Relaxed structures: CrTe2

Sheets with different numbers of (0001) layers were taken from layered CrTe2, stacked as in the bulk. Each sheet stands free in vacuum, and its atoms and in-plane lattice relaxed.

A sheet of CrTe2 (P-3m1), 1 layer, spin-polarized, relaxed in rVV10:
3
Lattice="3.7284 0 0 -1.8642 3.2289 0 0 0 16.1152" pbc="T T F"
Te 0 2.153 6.382
Cr 0 0 8.058
Te 1.864 1.076 9.733

A sheet of CrTe2 (P-3m1), 2 layers, spin-polarized, relaxed in rVV10:
6
Lattice="3.8233 0 0 -1.9116 3.3111 0 0 0 22.2808" pbc="T T F"
Te 0 2.207 6.425
Cr 0 0 8.028
Te 1.912 1.104 9.62
Te 0 2.207 12.661
Cr 0 0 14.253
Te 1.912 1.104 15.856

A sheet of CrTe2 (P-3m1), 3 layers, spin-polarized, relaxed in rVV10:
9
Lattice="3.8267 0 0 -1.9133 3.314 0 0 0 28.4464" pbc="T T F"
Te 0 2.209 6.359
Cr 0 0 7.972
Te 1.913 1.105 9.567
Te 0 2.209 12.647
Cr 0 0 14.223
Te 1.913 1.105 15.799
Te 0 2.209 18.879
Cr 0 0 20.475
Te 1.913 1.105 22.087
